Magnetic moments of V3Au2Zn (I-42d)

The starting structure is that of Zr3Au2Al (Fd-3m), with Zr replaced by V, and Al replaced by Zn.

VASP relaxed the atoms and the lattice in PBE, with PBE PAW potentials (V_pv, Zn, Au), a 520 eV cutoff, Gaussian smearing of 0.1 eV and 4×4×4 k-points along the computed cell's own vectors. The spins are collinear and spin–orbit coupling is left out, so no moment has an orbital part. An atom's moment is the part within a sphere round it, so the atoms' moments needn't add up to the cell's. In a test, such moments on V to Ni lay typically 0.2 to 0.4 μB from measured ordered moments. In a test, a search of spin orders like the one below ended with antiparallel spins for three in four known antiferromagnets, and with parallel ones for seven in eight ferromagnets.

Computing times, on virtual CPUs of a shared server
Method | k-points | Work | Runs | Total CPU time
PBE (VASP) | 4×4×4 | 1 cell of 24 atoms, relaxed | 13 | 15 h
A total includes any relaxation, mostly from another method's geometry, and further runs for band edges, spin states, other properties or references, whose cells and meshes can differ.

A machine-learned potential finds that the relaxed structure, once disturbed, distorts and gains about 144 meV per atom or more. The relaxed crystal lies within 0.1 Å of the higher symmetry I41/amd. In a test of crystals so near a higher symmetry, about one in twenty had stopped over 1 meV per atom short of its minimum. The PBE formation energy is against the pure elements, each relaxed by the same method, and has no fitted corrections. In a test on known compounds, such values lay typically 0.05 eV per atom from measured enthalpies, and over 0.18 in one case of ten.

Property | Method and value
Net spin moment of the 24-atom cell | PBE gives 0.00 μB
Formation energy | PBE gives 0.148 eV/atom
Volume | PBE gives 16.73 Å³ per atom

In PBE the state given has antiparallel spins that cancel, and no gap or one of under 0.1 eV. Its spins started with sizes of 2.5 μB on V. The crystal was first relaxed from a start with parallel spins, and two other patterns of signs were then tried at that geometry. The lower lay 13 meV per atom of V below the first state, so it was relaxed in its turn and is the one given. The first had parallel spins, with a net moment of 9.88 μB for this cell. An order that wasn't tried may lie lower. The relaxation kept the symmetry of the atoms and their starting spins. Any distortions of under 0.02 Å were then averaged out. The crystal started in the space group Fd-3m and ended in I-42d. That change may belong to this one state at 0 K, and need not be seen in a sample.

As the formation energy is positive, the crystal is unstable against its elements in this method.

The crystal is tetragonal (I-42d). Its 24-atom cell in extended XYZ format, in Å:
24
Lattice="0 6.0237 5.7727 5.7727 0 5.7727 5.7727 6.0237 0" pbc="T T T"
V 5.794 6.002 3.71
V 5.752 6.002 7.835
V 5.773 4.554 5.773
V 5.773 7.494 5.773
V 3.71 6.046 5.752
V 7.835 6.046 5.794
V 8.68 9.013 10.722
V 8.638 9.013 6.596
V 8.659 10.505 8.659
V 8.659 7.566 8.659
V 10.722 9.058 8.638
V 6.596 9.058 8.68
Zn 1.431 4.518 4.317
Zn 4.317 1.506 4.342
Zn 4.342 4.518 1.455
Zn 1.455 1.506 1.431
Au 10.475 7.042 6.862
Au 6.862 11.029 6.843
Au 6.843 7.042 10.456
Au 10.456 11.029 10.475
Au 3.975 8.018 7.589
Au 7.589 4.03 7.57
Au 7.57 8.018 3.957
Au 3.957 4.03 3.975

Spin moments in μB, in the same order of atoms:
PBE: 1.61 1.61 −0.02 0.02 −1.61 −1.61 1.61 1.61 0.02 −0.02 −1.61 −1.61 0.00 0.00 0.00 0.00 0.00 0.00 0.00 0.00 0.00 0.00 0.00 0.00